Relaxed structures from a DFT study of interstitial Al in Si3N4 (P63/m)

They can include metastable forms and reference structures, such as a clean host or a free molecule. Learned potentials proposed many of the starting structures, and made any amorphous part.

A periodic cell (AlN48Si36, charge -4, net moment 1 μB), relaxed in HSE06:
85
Lattice="3.8028 -6.5866 5.8122 -7.6055 0 5.8122 -3.8028 -6.5866 -5.8122" pbc="T T T"
N -2.487 -4.641 -2.153
N -2.801 -8.761 -2.146
Si -5.95 -8.062 -2.129
Si -1.41 -7.711 -2.147
N -6.165 -6.34 -2.144
N -1.082 -10.991 -0.712
Si -3.599 -9.272 -0.69
N -5.144 -8.507 -0.667
N -1.448 -6.753 -0.697
Si -6.276 -5.421 -0.681
Si -1.59 -4.976 -0.69
N -4.852 -4.448 -0.687
N -8.801 -6.759 -0.646
N -1.563 -2.298 -0.511
Si -0.258 -10.507 0.737
N -0.109 -8.787 0.679
N -7.615 -8.81 0.771
N -2.825 -8.745 0.772
Si -6.045 -8.098 0.75
Si -8.981 -7.732 0.764
Si -1.436 -7.705 0.753
N -6.238 -6.382 0.766
N -2.47 -4.661 0.77
Si -4.042 -3.95 0.765
N -3.882 -2.231 0.828
Si -2.273 -1.588 0.797
Si -2.453 -12.037 2.189
Si -5.376 -11.658 2.207
N -1.051 -11.027 2.183
N -3.803 -10.95 2.216
Si -3.631 -9.236 2.225
N -5.218 -8.545 2.199
N -9.021 -6.762 2.219
N -1.471 -6.781 2.219
Si 1.314 -5.459 2.226
Si -6.272 -5.404 2.215
Si -9.209 -4.995 2.202
N -4.795 -4.535 2.175
N -0.049 -4.379 2.203
N -7.622 -4.35 2.216
Si 0.207 -2.666 2.171
N -1.351 -1.923 2.241
Si -1.67 -5.041 2.253
N -7.649 -8.786 3.641
Si -6.063 -8.092 3.644
N -6.208 -11.152 3.66
Si -7.845 -10.517 3.66
Si -0.273 -10.516 3.659
N -0.169 -8.843 3.662
N -2.888 -8.707 3.678
Al 1.578 -8.266 3.667
Si -1.434 -7.748 3.671
N -6.25 -6.378 3.666
N 1.262 -6.381 3.658
N -2.514 -4.565 3.677
Si -4.307 -3.723 3.672
N -5.956 -2.75 3.658
N -3.686 -2.112 3.695
Si -5.163 -1.161 3.667
Si -7.421 -2.525 4.992
Si -5.397 -11.667 5.123
N -3.83 -10.937 5.127
N -5.251 -8.549 5.078
N -1.455 -6.781 5.115
Si 1.326 -5.471 5.092
Si -6.263 -5.421 5.135
Si -1.664 -5.051 5.088
N -7.602 -4.354 5.103
N -0.043 -4.39 5.138
Si -3.652 -9.213 5.155
N -4.787 -4.53 5.18
N -6.304 -11.269 6.536
Si -6.105 -8.156 6.542
N -2.838 -8.709 6.572
Si -1.413 -7.739 6.579
N -6.266 -6.409 6.578
N 1.398 -6.412 6.555
N -2.432 -4.61 6.594
Si -4.034 -3.945 6.586
N -6.574 -2.158 6.568
N -5.393 -8.886 7.836
N -1.209 -6.751 7.978
N -4.867 -4.422 8.032
Si -3.647 -9.107 8.15
Si -3.653 -7.208 9.485

A periodic cell (AlN48Si36, charge -5), relaxed in HSE06:
85
Lattice="3.8028 -6.5866 5.8122 -7.6055 0 5.8122 -3.8028 -6.5866 -5.8122" pbc="T T T"
N -2.485 -4.654 -2.154
N -2.81 -8.754 -2.146
Si -5.994 -8.064 -2.133
Si -1.408 -7.721 -2.146
N -6.161 -6.336 -2.146
N -1.097 -10.982 -0.708
Si -3.614 -9.26 -0.692
N -5.16 -8.503 -0.675
N -1.448 -6.758 -0.701
Si -6.273 -5.421 -0.685
Si -1.584 -4.977 -0.692
N -4.849 -4.44 -0.699
N -8.775 -6.756 -0.623
N -1.544 -2.304 -0.508
Si -0.259 -10.508 0.735
N -0.105 -8.789 0.679
Si -6.048 -8.1 0.75
N -7.614 -8.816 0.783
N -2.831 -8.733 0.767
Si -8.975 -7.729 0.767
Si -1.433 -7.705 0.75
N -6.225 -6.383 0.765
N -2.47 -4.666 0.763
Si -4.038 -3.949 0.756
N -3.875 -2.231 0.815
Si -2.266 -1.587 0.786
Si -2.451 -12.037 2.188
Si -5.365 -11.669 2.205
N -1.049 -11.017 2.185
N -3.795 -10.943 2.219
Si -3.624 -9.231 2.227
N -5.214 -8.544 2.2
N -9.019 -6.766 2.228
N -1.483 -6.777 2.209
Si 1.286 -5.451 2.234
Si -6.263 -5.405 2.214
Si -9.205 -4.997 2.201
N -4.773 -4.562 2.158
N -7.62 -4.363 2.202
N -0.065 -4.358 2.185
Si 0.195 -2.652 2.164
N -1.363 -1.911 2.246
Si -1.675 -5.036 2.251
Si -7.42 -2.523 2.359
N -7.646 -8.801 3.646
Si -6.063 -8.098 3.647
N -6.202 -11.164 3.662
Si -7.846 -10.543 3.663
Si -0.254 -10.494 3.656
N -0.128 -8.823 3.657
N -2.867 -8.704 3.675
Al 1.649 -8.18 3.667
Si -1.402 -7.737 3.668
N -6.243 -6.383 3.666
N 1.099 -6.342 3.66
N -2.515 -4.562 3.677
Si -4.33 -3.729 3.675
N -5.939 -2.862 3.669
N -3.73 -2.105 3.695
Si -5.29 -1.183 3.668
Si -7.392 -2.529 4.967
Si -5.388 -11.681 5.128
N -3.825 -10.934 5.124
N -5.24 -8.545 5.079
N -1.47 -6.776 5.115
Si 1.303 -5.461 5.085
Si -6.258 -5.427 5.141
Si -1.669 -5.046 5.091
N -7.599 -4.369 5.112
Si -3.638 -9.212 5.157
N -4.764 -4.569 5.199
N -0.057 -4.37 5.16
N -6.307 -11.272 6.536
N 1.404 -6.405 6.547
N -2.817 -8.72 6.57
Si -6.095 -8.161 6.552
Si -1.404 -7.732 6.578
N -6.276 -6.413 6.587
N -2.428 -4.602 6.603
Si -4.035 -3.952 6.597
N -6.567 -2.154 6.572
N -5.376 -8.893 7.835
N -1.178 -6.745 7.959
N -4.883 -4.42 8.038
Si -3.65 -7.195 9.477

A periodic cell (AlN48Si36, charge +3), relaxed in DD-RSH-CAM:
85
Lattice="3.8028 -6.5866 5.8122 -7.6055 0 5.8122 -3.8028 -6.5866 -5.8122" pbc="T T T"
N -2.772 -8.789 -2.185
N -6.247 -6.386 -2.185
N -2.425 -4.577 -2.185
N -1.016 -10.978 -0.708
Si -3.599 -9.264 -0.733
N -5.19 -8.568 -0.728
N -9.018 -6.811 -0.706
N -1.409 -6.782 -0.731
Si -6.242 -5.431 -0.733
Si -1.602 -5.056 -0.732
N -4.844 -4.401 -0.729
N -1.412 -1.965 -0.707
Si -0.206 -10.482 0.748
N -7.623 -8.805 0.743
N -2.784 -8.767 0.717
N 0.013 -8.772 0.741
Si -6.027 -8.111 0.721
Si -8.995 -7.761 0.75
Si -1.386 -7.736 0.719
N -6.22 -6.385 0.716
N -2.437 -4.599 0.718
Si -4.03 -3.905 0.721
N -3.836 -2.175 0.744
Si -2.244 -1.511 0.75
Si -5.376 -11.605 2.137
Si 1.32 -5.427 2.137
Si -7.386 -2.717 2.136
Si -2.409 -12.012 2.19
N -3.808 -10.981 2.184
N -1.019 -10.993 2.184
Si -3.598 -9.251 2.16
N -5.202 -8.591 2.173
N -9.03 -6.799 2.185
N -1.383 -6.783 2.171
Si -6.232 -5.436 2.16
Si -9.217 -5.086 2.189
Si -1.61 -5.063 2.162
N -7.624 -4.389 2.184
N -4.857 -4.378 2.173
N -0.007 -4.382 2.184
Si 0.183 -2.654 2.19
N -1.395 -1.961 2.186
N -6.376 -11.427 3.621
Si -0.226 -10.503 3.639
N -7.608 -8.777 3.615
N -2.805 -8.762 3.615
N -0.02 -8.773 3.616
Si -6.016 -8.08 3.61
Si -9.002 -7.732 3.639
Si -1.417 -7.74 3.61
N -6.204 -6.367 3.615
N 1.661 -6.38 3.622
N -2.431 -4.62 3.616
Si -4.009 -3.928 3.611
N -3.82 -2.2 3.616
N -6.732 -1.944 3.623
Si -2.216 -1.519 3.64
Si -7.854 -10.446 3.663
Si 1.55 -8.15 3.662
Si -5.144 -1.154 3.663
Si -3.62 -9.273 5.05
Si -5.402 -11.685 5.117
N -3.841 -10.984 5.057
N -5.202 -8.563 5.064
N -1.41 -6.796 5.066
Si -6.24 -5.408 5.051
Si 1.397 -5.409 5.118
Si -1.583 -5.071 5.051
N -7.611 -4.362 5.056
N -4.833 -4.394 5.065
N 0.009 -4.407 5.057
Si -7.442 -2.658 5.119
N -6.23 -11.193 6.546
N -2.812 -8.778 6.507
Si -6.031 -8.07 6.493
Si -1.423 -7.761 6.494
N -6.216 -6.357 6.508
N 1.386 -6.372 6.548
N -2.416 -4.616 6.507
Si -3.992 -3.922 6.494
N -6.599 -2.186 6.547
N -5.066 -8.336 7.989
N -1.68 -6.787 7.99
N -4.702 -4.633 7.99
Al -3.807 -6.583 8.72

A periodic cell (AlN48Si36, charge +2, net moment 1 μB), relaxed in DD-RSH-CAM:
85
Lattice="3.8028 -6.5866 5.8122 -7.6055 0 5.8122 -3.8028 -6.5866 -5.8122" pbc="T T T"
N -2.807 -8.76 -2.168
Si -1.423 -7.713 -2.172
N -6.235 -6.36 -2.173
N -2.442 -4.57 -2.168
N -1.003 -11.11 -0.742
Si -3.642 -9.207 -0.719
N -5.214 -8.517 -0.72
N -9.041 -6.769 -0.721
N -1.452 -6.781 -0.717
Si -6.243 -5.414 -0.716
Si -1.629 -5.067 -0.717
N -4.84 -4.402 -0.717
N -1.326 -1.82 -0.744
Si -0.223 -10.487 0.749
N -7.635 -8.762 0.731
N -2.811 -8.76 0.729
N -0.035 -8.779 0.714
Si -6.049 -8.075 0.732
Si -9.004 -7.724 0.742
Si -1.416 -7.732 0.731
N -6.238 -6.356 0.735
N -2.438 -4.576 0.731
Si -4.035 -3.897 0.732
N -3.821 -2.176 0.71
Si -2.253 -1.494 0.755
Si -2.457 -11.99 2.204
Si -5.421 -11.64 2.173
N -3.839 -10.958 2.183
N -1.041 -10.995 2.182
Si -3.634 -9.241 2.181
N -5.217 -8.542 2.179
N -9.056 -6.771 2.188
N -1.417 -6.78 2.182
Si -6.248 -5.406 2.181
Si 1.369 -5.399 2.162
Si -1.618 -5.056 2.183
Si -9.217 -5.047 2.193
N -7.631 -4.366 2.193
N -4.853 -4.378 2.18
N -0.017 -4.387 2.205
Si -7.421 -2.66 2.17
Si 0.184 -2.662 2.193
N -1.396 -1.942 2.182
N -6.28 -11.214 3.644
Si -0.247 -10.505 3.643
Si -7.835 -10.424 3.608
N -0.061 -8.777 3.636
N -7.637 -8.742 3.645
N -2.828 -8.738 3.632
Si 1.504 -8.166 3.599
Si -6.033 -8.072 3.63
Si -1.442 -7.723 3.633
N -6.22 -6.355 3.633
N -2.463 -4.608 3.628
Si -4.039 -3.898 3.628
N -3.822 -2.182 3.63
N -6.634 -2.111 3.643
Si -2.237 -1.493 3.64
Si -5.172 -1.135 3.628
N 1.531 -6.375 3.67
Si -5.383 -11.613 5.1
N -3.814 -10.949 5.091
Si -3.622 -9.233 5.086
N -5.214 -8.548 5.082
N -1.406 -6.769 5.081
Si -6.242 -5.423 5.084
Si 1.236 -5.376 5.126
Si -1.659 -5.053 5.084
N -7.638 -4.392 5.096
N -4.863 -4.374 5.084
N -0.076 -4.343 5.083
Si -7.376 -2.717 5.1
N -6.252 -11.194 6.542
N -2.818 -8.728 6.539
Si -6.048 -8.094 6.523
Si -1.408 -7.723 6.535
N -6.212 -6.367 6.547
N 1.385 -6.349 6.54
N -2.47 -4.612 6.543
Si -4.038 -3.886 6.529
N -6.614 -2.16 6.544
N -5.214 -8.541 7.99
N -1.429 -6.777 7.992
N -4.839 -4.386 7.995
Al -4.132 -6.555 10.32

A periodic cell (AlN48Si36, charge +1), relaxed in DD-RSH-CAM:
85
Lattice="3.8028 -6.5866 5.8122 -7.6055 0 5.8122 -3.8028 -6.5866 -5.8122" pbc="T T T"
N -2.811 -8.749 -2.182
N -6.235 -6.357 -2.173
N -2.456 -4.614 -2.169
N -1.018 -10.986 -0.744
Si -3.619 -9.254 -0.74
N -5.207 -8.554 -0.729
N -9.052 -6.778 -0.721
N -1.416 -6.789 -0.721
Si -6.26 -5.42 -0.724
Si -1.63 -5.068 -0.717
N -4.885 -4.376 -0.74
N -1.401 -2.039 -0.695
Si -0.234 -10.522 0.728
N -0.038 -8.798 0.722
N -7.627 -8.74 0.734
N -2.816 -8.729 0.73
Si -6.03 -8.08 0.724
Si -1.401 -7.75 0.705
Si -9.026 -7.723 0.731
N -6.205 -6.362 0.733
N -2.556 -4.655 0.7
Si -4.096 -3.879 0.715
N -3.834 -2.178 0.719
Si -2.244 -1.5 0.732
Si -2.448 -12.016 2.171
Si -5.396 -11.637 2.182
N -3.813 -10.956 2.169
N -1.04 -11.005 2.175
Si -3.622 -9.246 2.175
N -5.202 -8.543 2.174
N -9.048 -6.78 2.183
N -1.249 -6.716 2.179
Al 0.575 -5.797 2.183
Si -6.243 -5.429 2.194
Si -9.222 -5.06 2.187
Si -1.78 -4.958 2.182
N -7.627 -4.404 2.199
N -4.878 -4.366 2.187
N -0.25 -4.268 2.185
Si -7.398 -2.7 2.187
Si 0.142 -2.628 2.187
N -1.422 -1.886 2.189
N -6.232 -11.18 3.638
Si -0.248 -10.517 3.631
Si -7.802 -10.439 3.638
N -0.037 -8.795 3.632
N -7.622 -8.742 3.635
N -2.814 -8.715 3.617
Si -6.023 -8.089 3.627
Si -9.019 -7.727 3.627
N 1.543 -6.457 3.602
N -6.615 -2.184 3.646
N -3.84 -2.177 3.649
Si -2.254 -1.488 3.641
Si -5.215 -1.137 3.639
Si 1.573 -8.225 3.668
Si -1.396 -7.743 3.655
N -6.177 -6.367 3.657
N -2.548 -4.648 3.667
Si -4.091 -3.877 3.655
N -0.006 -4.402 5.04
Si -5.41 -11.641 5.091
N -3.824 -10.965 5.093
Si -3.6 -9.259 5.082
N -5.199 -8.598 5.067
N -1.411 -6.781 5.083
Si -6.209 -5.44 5.122
Si 1.399 -5.426 5.057
Si -1.615 -5.056 5.082
N -7.621 -4.434 5.14
N -4.861 -4.371 5.126
Si -7.402 -2.708 5.113
N -6.247 -11.191 6.543
N -2.808 -8.748 6.543
Si -6.035 -8.222 6.515
N 1.397 -6.362 6.509
N -2.432 -4.597 6.534
Si -4.01 -3.848 6.544
Si -1.4 -7.721 6.552
N -6.063 -6.459 6.58
N -6.614 -2.171 6.555
N -5.238 -8.675 7.996
N -1.368 -6.774 7.998
Si -4.502 -6.205 8.001
N -4.76 -4.43 7.999

A periodic cell (AlN48Si36, net moment 1 μB), relaxed in DD-RSH-CAM:
85
Lattice="3.8028 -6.5866 5.8122 -7.6055 0 5.8122 -3.8028 -6.5866 -5.8122" pbc="T T T"
N -2.825 -8.755 -2.184
Si -1.426 -7.737 -2.178
N -6.244 -6.362 -2.166
N -2.461 -4.62 -2.175
N -1.037 -11.001 -0.728
Si -3.63 -9.256 -0.731
N -5.219 -8.552 -0.73
N -9.058 -6.789 -0.723
N -1.45 -6.791 -0.731
Si -6.257 -5.42 -0.72
Si -1.63 -5.068 -0.719
N -4.867 -4.397 -0.731
N -1.417 -1.999 -0.706
Si -0.24 -10.511 0.732
N -7.647 -8.775 0.732
N -0.047 -8.801 0.725
N -2.821 -8.74 0.72
Si -6.049 -8.101 0.725
Si -9.035 -7.741 0.731
Si -1.406 -7.733 0.723
N -6.224 -6.378 0.723
N -2.51 -4.635 0.713
Si -4.066 -3.896 0.72
N -3.845 -2.182 0.725
Si -2.258 -1.495 0.728
Si -2.432 -12.014 2.187
Si -5.349 -11.597 2.176
N -1.03 -11.014 2.183
N -3.785 -10.945 2.182
Si -3.614 -9.228 2.176
N -5.211 -8.554 2.173
N -9.06 -6.794 2.18
N -1.429 -6.773 2.178
Si -6.251 -5.433 2.173
Al 1.134 -5.429 2.166
Si -9.238 -5.073 2.184
Si -1.689 -5.041 2.18
N -7.644 -4.412 2.179
N -4.868 -4.389 2.179
N -0.193 -4.27 2.179
Si -7.428 -2.713 2.182
Si 0.118 -2.62 2.183
N -1.436 -1.878 2.188
N -6.21 -11.149 3.625
Si -0.243 -10.505 3.636
N -7.638 -8.764 3.633
N -0.053 -8.795 3.637
N -2.823 -8.736 3.634
Si -6.039 -8.098 3.628
Si -1.411 -7.729 3.633
N -6.208 -6.378 3.613
Si -4.07 -3.904 3.643
N -6.61 -2.207 3.632
N -3.848 -2.189 3.643
Si -2.264 -1.495 3.643
Si -5.22 -1.15 3.64
Si -7.821 -10.468 3.659
Si 1.533 -8.136 3.663
N 1.348 -6.433 3.686
N -2.507 -4.632 3.65
Si -5.413 -11.648 5.092
N -3.83 -10.972 5.097
Si -3.624 -9.257 5.084
N -5.216 -8.584 5.075
N -1.453 -6.786 5.092
Si -6.258 -5.454 5.08
Si 1.355 -5.441 5.083
Si -1.615 -5.06 5.075
N -7.638 -4.403 5.084
N -4.861 -4.407 5.104
N -0.023 -4.388 5.078
Si -7.433 -2.691 5.096
N -6.258 -11.207 6.537
N -2.811 -8.777 6.548
Si -6.068 -8.128 6.516
Si -1.416 -7.731 6.54
N -6.275 -6.437 6.469
N 1.373 -6.361 6.546
N -2.415 -4.574 6.543
Si -4.025 -3.9 6.532
N -6.631 -2.172 6.546
N -5.24 -8.604 7.998
N -1.388 -6.763 7.998
N -4.757 -4.501 8.011
Si -3.993 -6.357 8.156

A periodic cell (AlN48Si36, charge -1), relaxed in DD-RSH-CAM:
85
Lattice="3.8028 -6.5866 5.8122 -7.6055 0 5.8122 -3.8028 -6.5866 -5.8122" pbc="T T T"
N -2.842 -8.739 -2.195
N -6.232 -6.367 -2.173
N -2.458 -4.628 -2.176
Si -3.622 -9.261 -0.74
N -5.22 -8.563 -0.742
N -9.041 -6.774 -0.737
N -1.452 -6.803 -0.743
Si -6.245 -5.427 -0.724
Si -1.623 -5.084 -0.728
N -4.853 -4.407 -0.724
N -1.422 -2.015 -0.728
N -1.148 -10.852 -0.632
N -7.65 -8.781 0.708
N -2.838 -8.715 0.718
Si -6.053 -8.111 0.712
Si -9.03 -7.736 0.718
Si -1.406 -7.734 0.716
N -6.221 -6.385 0.712
N -2.496 -4.638 0.709
Si -4.054 -3.9 0.722
N -3.848 -2.183 0.718
Si -2.257 -1.505 0.713
Si -0.249 -10.482 0.759
N -0.045 -8.784 0.756
N -3.777 -10.952 2.142
Al 1.199 -5.427 2.079
Si -2.429 -12.014 2.18
Si -5.363 -11.599 2.172
N -1.025 -11.014 2.209
Si -3.627 -9.233 2.164
N -5.215 -8.554 2.155
N -9.044 -6.797 2.175
N -1.427 -6.775 2.178
Si -6.259 -5.439 2.163
Si -9.231 -5.066 2.171
Si -1.671 -5.043 2.176
N -7.636 -4.397 2.17
N -4.866 -4.399 2.167
N -0.167 -4.293 2.17
Si -7.45 -2.671 2.172
Si 0.127 -2.634 2.176
N -1.439 -1.901 2.173
N -6.062 -10.977 3.624
Si -0.236 -10.512 3.647
N -7.648 -8.827 3.648
N -2.834 -8.739 3.626
Si -6.067 -8.152 3.621
Si 1.525 -8.176 3.631
Si -9.007 -7.773 3.625
Si -1.43 -7.733 3.627
N -6.222 -6.407 3.584
N -2.504 -4.631 3.636
Si -4.07 -3.904 3.629
N -6.611 -2.206 3.63
N -3.85 -2.188 3.627
Si -2.262 -1.504 3.632
Si -5.222 -1.14 3.627
Si -7.813 -10.616 3.699
N -0.068 -8.791 3.651
N 1.5 -6.416 3.655
Si -6.258 -5.471 5.042
Si -5.391 -11.621 5.078
N -3.797 -10.968 5.116
Si -3.629 -9.251 5.084
N -5.211 -8.577 5.077
N -1.437 -6.786 5.079
Si 1.371 -5.41 5.102
Si -1.626 -5.059 5.07
N -7.636 -4.41 5.068
N -4.861 -4.42 5.075
N -0.034 -4.399 5.059
Si -7.427 -2.7 5.086
N -6.303 -6.452 6.409
N -6.272 -11.217 6.523
N -2.825 -8.742 6.541
Si -6.063 -8.124 6.516
Si -1.42 -7.72 6.544
N 1.389 -6.371 6.539
N -2.432 -4.596 6.529
Si -4.037 -3.918 6.529
N -6.639 -2.161 6.534
N -5.307 -8.717 7.984
N -1.365 -6.759 7.993
N -4.804 -4.431 7.983
Si -4.174 -6.231 8.809

A periodic cell (AlN48Si36, charge -2, net moment 1 μB), relaxed in DD-RSH-CAM:
85
Lattice="3.8028 -6.5866 5.8122 -7.6055 0 5.8122 -3.8028 -6.5866 -5.8122" pbc="T T T"
N -2.811 -8.754 -2.132
N -6.216 -6.38 -2.141
N -2.465 -4.631 -2.127
N -1.082 -10.932 -0.695
Si -3.609 -9.275 -0.686
N -5.184 -8.546 -0.682
N -8.931 -6.789 -0.682
N -1.453 -6.792 -0.687
Si -6.265 -5.429 -0.678
Si -1.603 -5.059 -0.688
N -4.843 -4.455 -0.674
N -1.39 -2.154 -0.584
N -7.612 -8.773 0.746
N -0.095 -8.794 0.704
Si -0.243 -10.51 0.752
N -2.84 -8.76 0.775
Si -6.033 -8.084 0.757
Si -8.988 -7.716 0.784
Si -1.439 -7.747 0.757
N -6.227 -6.367 0.776
N -2.453 -4.649 0.774
Si -4.03 -3.931 0.767
N -3.825 -2.214 0.784
Si -2.214 -1.565 0.762
Si -2.438 -12.041 2.198
Si -5.402 -11.658 2.227
N -3.81 -10.992 2.198
N -1.038 -11.038 2.205
Si -3.642 -9.269 2.222
N -5.211 -8.55 2.194
N -1.448 -6.81 2.223
N -9.021 -6.749 2.224
Si -6.271 -5.388 2.226
Si 1.365 -5.425 2.183
Si -1.612 -5.087 2.22
Si -9.199 -4.959 2.201
N -4.813 -4.44 2.22
N -0.027 -4.394 2.21
N -7.604 -4.323 2.241
Si 0.2 -2.674 2.225
N -1.38 -1.962 2.24
N -7.643 -8.779 3.642
Al 1.572 -8.282 3.626
Si -6.053 -8.114 3.644
N 1.471 -6.356 3.626
N -6.143 -11.03 3.659
Si -7.823 -10.518 3.661
Si -0.259 -10.524 3.675
N -0.153 -8.847 3.69
N -2.882 -8.745 3.675
Si -1.442 -7.781 3.677
Si -9.011 -7.723 3.66
N -6.212 -6.385 3.656
N -2.438 -4.635 3.677
Si -4.028 -3.923 3.669
N -6.451 -2.335 3.745
N -3.77 -2.218 3.677
Si -2.206 -1.514 3.677
Si -5.151 -1.194 3.71
Si -5.418 -11.658 5.109
N -3.83 -10.97 5.138
Si -3.655 -9.248 5.145
N -5.236 -8.55 5.089
N -1.425 -6.806 5.126
Si -6.222 -5.468 5.121
Si 1.384 -5.442 5.101
Si -1.607 -5.089 5.128
N -4.808 -4.451 5.128
N -0.018 -4.408 5.118
N -7.596 -4.436 5.153
Si -7.38 -2.714 5.166
N -6.304 -11.289 6.532
Si -6.099 -8.176 6.542
N -2.827 -8.73 6.57
Si -1.405 -7.76 6.586
N -6.215 -6.419 6.573
N 1.402 -6.407 6.552
N -2.438 -4.624 6.583
Si -4.023 -3.899 6.569
N -6.573 -2.174 6.61
N -5.441 -9.01 7.833
N -4.882 -4.325 7.998
Si -3.723 -9.049 8.074
N -1.375 -6.81 8.057
Si -4.021 -6.786 9.201

A periodic cell (AlN48Si36, charge -3), relaxed in DD-RSH-CAM:
85
Lattice="3.8028 -6.5866 5.8122 -7.6055 0 5.8122 -3.8028 -6.5866 -5.8122" pbc="T T T"
Si -1.415 -7.696 -2.153
N -2.481 -4.638 -2.151
N -2.803 -8.756 -2.146
Si -5.953 -8.081 -2.117
N -6.198 -6.362 -2.135
N -1.062 -10.978 -0.715
Si -3.595 -9.279 -0.69
N -5.153 -8.524 -0.66
N -8.858 -6.784 -0.693
N -1.447 -6.747 -0.696
Si -6.276 -5.415 -0.676
Si -1.591 -4.967 -0.686
N -4.85 -4.449 -0.673
N -1.624 -2.381 -0.456
Si -0.246 -10.509 0.74
N -0.117 -8.789 0.662
Si -1.442 -7.719 0.742
N -7.613 -8.783 0.757
N -2.833 -8.752 0.771
Si -6.039 -8.076 0.76
Si -8.999 -7.727 0.759
N -6.233 -6.357 0.78
N -2.481 -4.695 0.795
Si -4.038 -3.946 0.779
Si -2.297 -1.595 0.819
N -3.902 -2.231 0.856
Si -2.446 -12.039 2.193
Si -5.393 -11.66 2.221
N -3.811 -10.968 2.208
N -1.047 -11.033 2.19
Si -3.638 -9.248 2.222
N -5.215 -8.535 2.197
N -9.018 -6.751 2.207
N -1.439 -6.812 2.223
Si 1.371 -5.46 2.217
Si -6.279 -5.373 2.232
Si -1.61 -5.089 2.225
Si -9.208 -4.982 2.196
N -4.809 -4.461 2.232
N -0.016 -4.398 2.21
N -7.622 -4.319 2.231
Si 0.202 -2.671 2.183
N -1.369 -1.952 2.259
N -7.649 -8.759 3.63
Si -6.063 -8.074 3.634
N -6.199 -11.108 3.654
Si -7.834 -10.484 3.655
Si -0.267 -10.522 3.667
N -0.152 -8.854 3.671
N -2.884 -8.726 3.675
Al 1.617 -8.331 3.663
Si -1.425 -7.781 3.674
N -6.238 -6.355 3.664
N 1.423 -6.397 3.653
N -2.437 -4.636 3.68
Si -4.031 -3.895 3.676
N -6.248 -2.388 3.653
N -3.684 -2.206 3.696
Si -5.057 -1.182 3.665
Si -7.51 -2.486 5.048
Si -5.415 -11.669 5.105
N -3.841 -10.949 5.127
Si -3.673 -9.22 5.143
N -5.257 -8.539 5.059
N -1.428 -6.809 5.125
Si 1.378 -5.479 5.093
Si -6.26 -5.394 5.121
Si -1.602 -5.093 5.123
N -4.794 -4.45 5.133
N -0.009 -4.41 5.126
N -7.599 -4.33 5.1
N -6.306 -11.293 6.527
Si -6.124 -8.149 6.511
N -2.874 -8.695 6.567
Si -1.438 -7.757 6.594
N -6.231 -6.391 6.56
N 1.399 -6.42 6.562
N -2.429 -4.628 6.582
Si -4.019 -3.914 6.572
N -6.603 -2.136 6.57
N -5.453 -8.952 7.776
N -1.272 -6.776 8.019
N -4.846 -4.389 8.014
Si -3.74 -9.063 8.095
Si -3.79 -7.175 9.483

A periodic cell (AlN48Si36, charge -4, net moment 1 μB), relaxed in DD-RSH-CAM:
85
Lattice="3.8028 -6.5866 5.8122 -7.6055 0 5.8122 -3.8028 -6.5866 -5.8122" pbc="T T T"
N -2.481 -4.638 -2.152
N -2.806 -8.763 -2.144
Si -5.953 -8.058 -2.129
Si -1.414 -7.718 -2.146
N -6.167 -6.337 -2.143
N -1.074 -10.989 -0.71
Si -3.607 -9.271 -0.689
N -5.149 -8.505 -0.667
N -1.451 -6.761 -0.697
Si -6.271 -5.417 -0.681
Si -1.59 -4.987 -0.69
N -4.846 -4.448 -0.688
N -8.807 -6.764 -0.642
N -1.563 -2.283 -0.507
Si -0.251 -10.507 0.739
N -0.108 -8.788 0.682
N -7.614 -8.807 0.771
N -2.831 -8.748 0.771
Si -6.048 -8.093 0.751
Si -8.985 -7.738 0.765
Si -1.44 -7.713 0.753
N -6.234 -6.377 0.766
N -2.467 -4.662 0.77
Si -4.037 -3.947 0.764
N -3.881 -2.229 0.826
Si -2.275 -1.581 0.799
Si -2.451 -12.031 2.19
Si -5.376 -11.665 2.205
N -3.806 -10.951 2.214
N -1.046 -11.027 2.184
Si -3.638 -9.238 2.223
N -5.221 -8.541 2.198
N -9.023 -6.769 2.222
N -1.473 -6.788 2.217
Si 1.318 -5.452 2.227
Si -6.269 -5.399 2.214
Si -9.205 -5.004 2.204
N -4.798 -4.522 2.173
N -7.624 -4.353 2.216
N -0.049 -4.378 2.201
Si 0.2 -2.666 2.174
N -1.355 -1.921 2.244
Si -1.667 -5.048 2.252
N -7.647 -8.785 3.644
Si -6.064 -8.087 3.645
N -6.205 -11.158 3.66
Si -7.839 -10.517 3.661
Si -0.268 -10.516 3.66
N -0.172 -8.845 3.661
N -2.892 -8.714 3.674
Al 1.57 -8.257 3.667
Si -1.44 -7.754 3.669
N -6.245 -6.372 3.665
N 1.264 -6.368 3.659
N -2.508 -4.574 3.675
Si -4.309 -3.717 3.672
N -5.952 -2.748 3.659
N -3.684 -2.111 3.694
Si -5.157 -1.165 3.667
Si -7.425 -2.531 4.999
Si -5.394 -11.672 5.124
N -3.829 -10.94 5.126
N -5.253 -8.546 5.076
N -1.457 -6.788 5.112
Si 1.329 -5.464 5.093
Si -6.262 -5.415 5.135
Si -1.66 -5.058 5.087
N -7.606 -4.357 5.102
N -0.043 -4.388 5.138
Si -3.657 -9.216 5.151
N -4.791 -4.517 5.181
N -6.296 -11.266 6.539
Si -6.107 -8.15 6.54
N -2.837 -8.718 6.566
Si -1.416 -7.745 6.577
N -6.265 -6.402 6.577
N 1.395 -6.404 6.557
N -2.431 -4.615 6.592
Si -4.029 -3.943 6.586
N -6.576 -2.163 6.574
N -5.392 -8.869 7.833
N -1.214 -6.757 7.974
N -4.86 -4.418 8.033
Si -3.65 -9.113 8.141
Si -3.646 -7.225 9.485
